Relaxed structures: CdZnCl4

In a sheet of CdZnCl4, every Cl atom was replaced by F, Br or I. Each began in the structure of CdZnCl4, and the atoms and the in-plane lattice relaxed within its symmetry.

A sheet of CdZnF4, relaxed in PBEsol (GPAW):
6
Lattice="5.732 0 0 0 3.2746 0 0 0 15.3492" pbc="T T F"
F 1.756 0 6.663
F 4.883 1.637 6.697
Zn 0 0 7.675
Cd 2.866 1.637 7.675
F 3.976 0 8.686
F 0.849 1.637 8.652

A sheet of CdZnI4, relaxed in PBEsol (GPAW):
6
Lattice="7.1575 0 0 0 4.108 0 0 0 16.3276" pbc="T T F"
I 2.283 0 6.485
I 6.04 2.054 6.535
Zn 0 0 8.164
Cd 3.579 2.054 8.164
I 4.875 0 9.842
I 1.118 2.054 9.793

A sheet of CdZnBr4, held on the lattice of CdZnCl4, relaxed in PBEsol (GPAW):
6
Lattice="6.3864 0 0 0 3.6525 0 0 0 15.8704" pbc="T T F"
Br 2.026 0 6.304
Br 5.401 1.826 6.387
Zn 0 0 7.935
Cd 3.193 1.826 7.935
Br 0.986 1.826 9.483
Br 4.36 0 9.566
